Computed properties of Ba3Pt3AlZn2In3 (Cm)

This crystal was modelled from BaPtZnIn (R3m) by replacing 33.3% of the Zn by Al in an ordered pattern.

Method
The DFT code relaxed the cell in r2SCAN, with the DFT code's soft PAW datasets, plane waves to 500 eV, Gaussian smearing of 0.1 eV. A copy was also relaxed with the hybrid HSE06 and PBEsol.

Computing times, on virtual CPUs of a shared AMD EPYC server
Method | k-points | One run
r2SCAN | 5×5×5 | 3.9 min on 1 CPU
PBEsol | 5×5×5 | 2.6 min on 1 CPU
r2SCAN+SOC | 5×5×5 | 2 min on 4 CPUs
HSE06 | 5×5×5 | 85 s on 8 CPUs
One run is the wall time to compute the 12-atom cell from scratch, at fixed geometry with those k-points, plus any analysis of its bands, orbitals and charges, which differs between methods.

HSE06 tends to make a metal's bands too wide and its moments too large, so a GGA is often nearer to measurement. The density of states is a broadened average over interpolated bands, and can be 20% or more from the value at the Fermi level itself.

Properties
Formation energy (eV/atom): r2SCAN gives −0.686, HSE06 gives −0.679, PBEsol gives −0.572
Volume per atom (Å³): r2SCAN gives 26.70, HSE06 gives 26.96, PBEsol gives 25.83
Bulk modulus (GPa): PBEsol gives 57
Density of states within 0.4 eV of E_F (states/eV per atom): r2SCAN gives 0.52, HSE06 gives 0.43, PBEsol gives 0.58
Shear modulus (GPa): PBEsol gives 21
Debye temperature from elasticity (K): PBEsol gives 183

It has no band gap in r2SCAN. It has none in HSE06 either.

Stability
At 0 K, r2SCAN finds no imaginary vibration at the zone centre.

Structure
The crystal is monoclinic (Cm). Its primitive cell in POSCAR format:
Ba3Pt3AlZn2In3
1.0
-6.0423 2.2606 1.3052
-0.001 6.7774 -3.9126
0.0021 -6.7776 -3.913
Al Zn In Ba Pt
1 2 3 3 3
Direct
0.6023 0.6667 0.868
0.609 0.0005 0.5364
0.609 0.3329 0.2026
0.4241 0.0087 0.8078
0.4241 0.3247 0.4658
0.4227 0.6667 0.1505
0.0052 0.9985 0.998
0.0052 0.3348 0.6661
0.0038 0.6667 0.3396
0.6014 0.9895 0.1903
0.6014 0.3438 0.8675
0.604 0.6667 0.545